Trigonal RuCuAl2 from first principles

This crystal was derived from AgCuAl2 (R3m) by replacing Ag by Ru.

The geometry is from r2SCAN (our DFT code, 500 eV cutoff) under symmetry constraints. Values from the hybrid HSE06 (our DFT code) follow a separate relaxation.

Computing times, on virtual CPUs of a shared AMD EPYC server
Method | k-points | One run
r2SCAN (our DFT code) | 14×14×14 | 82 s on 1 CPU
revTPSS (VASP) | 14×14×14 | not given
OFR2 (VASP) | 14×14×14 | not given
HISS (our DFT code) | 11×11×11 | 50 s on 6 CPUs
HSE06 (our DFT code) | 11×11×11 | 48 s on 6 CPUs
One run is the wall time to compute the 4-atom cell from scratch, at fixed geometry with those k-points, plus any analysis of its bands, orbitals and charges, which differs between methods.

The plasma energy is the unscreened one, from the bands' slopes on the Fermi surface, which was sampled on a fine grid of its own, and not on the k-mesh. It is not the plasmon's energy, which is shifted by transitions between bands. Among metals that have been measured, Drude fits to optical data mostly come within 10% of such values for simple and noble metals. They are up to about 40% lower for transition metals and their compounds, and lower still for strongly correlated ones. The mean over directions is a root mean square. The resistivity is only the part that phonons cause in a perfect, ordered crystal, by the Boltzmann equation with harmonic phonons and no thermal expansion. In tests, half of 74 compounds measured 1.1 to 2 times r2SCAN's value, or 1.2 to 2.1 times PBEsol's, in part from their defects. A quarter measured more, carbides often several times as much, and a few about a third less than was computed. The mean over directions is the inverse of the mean conductivity, and is near a polycrystal's value. HSE06 tends to make a metal's bands too wide and its moments too large, so a GGA is often nearer to measurement.

{"space_group": "R3m (No. 160, hexagonal axes)", "abc_angstrom": [2.825, 2.825, 23.903], "angles": [90, 90, 120], "sites": [["Al", "3a", 0, 0, 0.4181], ["Al", "3a", 0, 0, 0.5807], ["Cu", "3a", 0, 0, 0.0007], ["Ru", "3a", 0, 0, 0.1657]]}

Property | Method and value
Formation energy (eV/atom) | r2SCAN gives −0.290, HSE06 gives −0.357
Volume per atom (Å³) | r2SCAN gives 13.77, HSE06 gives 13.91
Resistivity from phonons at 300 K (mean over directions), in μΩ cm | r2SCAN gives 23.3
Drude plasma energy (mean over directions), in eV | r2SCAN gives 5.53

It has no band gap in r2SCAN. It has none in HISS or HSE06 either.

At 0 K, r2SCAN finds no imaginary vibration in a supercell of 500 atoms.